Relaxed structures: Cu4InGaAl2S8

In Cu4InGaAl2S8, every Cu atom was replaced by Ag or Au. Each began in the structure of Cu4InGaAl2S8, and the atoms and the lattice relaxed within its symmetry.

Ag4InGaAl2S8 (Amm2), relaxed in PBEsol (VASP):
{"group": "Amm2", "cell": {"a": 7.597, "b": 7.583, "c": 11.9}, "sites": [["Ag", "8f", 0.2389, 0.2365, 0.7498], ["Al", "2a", 0, 0, 0.4932], ["Al", "2b", 0.5, 0, 0.007], ["Ga", "2a", 0, 0, 0.0018], ["In", "2b", 0.5, 0, 0.4978], ["S", "4c", 0.235, 0, 0.3777], ["S", "4c", 0.2538, 0, 0.8947], ["S", "4d", 0, 0.2435, 0.6067], ["S", "4e", 0.5, 0.238, 0.1213]]}

Ag4InGaAl2S8 (Amm2), relaxed in r2SCAN (VASP):
{"group": "Amm2", "cell": {"a": 7.593, "b": 7.579, "c": 12.204}, "sites": [["Ag", "8f", 0.2367, 0.2333, 0.7499], ["Al", "2a", 0, 0, 0.492], ["Al", "2b", 0.5, 0, 0.0084], ["Ga", "2a", 0, 0, 0.0018], ["In", "2b", 0.5, 0, 0.4976], ["S", "4c", 0.2348, 0, 0.38], ["S", "4c", 0.255, 0, 0.8985], ["S", "4d", 0, 0.2424, 0.6032], ["S", "4e", 0.5, 0.238, 0.1187]]}

Au4InGaAl2S8 (Amm2), unstable to distortion according to a learned potential, relaxed in PBEsol (VASP):
{"group": "Amm2", "cell": {"a": 7.698, "b": 7.682, "c": 11.509}, "sites": [["Al", "2a", 0, 0, 0.4947], ["Al", "2b", 0.5, 0, 0.0057], ["Au", "8f", 0.239, 0.2351, 0.7494], ["Ga", "2a", 0, 0, 0.0009], ["In", "2b", 0.5, 0, 0.499], ["S", "4c", 0.2348, 0, 0.3771], ["S", "4c", 0.2535, 0, 0.891], ["S", "4d", 0, 0.2453, 0.6096], ["S", "4e", 0.5, 0.2361, 0.1234]]}

Au4InGaAl2S8 (Amm2), unstable to distortion according to a learned potential, relaxed in r2SCAN (VASP):
{"group": "Amm2", "cell": {"a": 7.621, "b": 7.59, "c": 11.998}, "sites": [["Al", "2a", 0, 0, 0.4836], ["Al", "2b", 0.5, 0, 0.0176], ["Au", "8f", 0.2149, 0.2038, 0.7489], ["Ga", "2a", 0, 0, 0.0023], ["In", "2b", 0.5, 0, 0.4969], ["S", "4c", 0.2375, 0, 0.3741], ["S", "4c", 0.2578, 0, 0.9022], ["S", "4d", 0, 0.2409, 0.6013], ["S", "4e", 0.5, 0.2409, 0.1243]]}
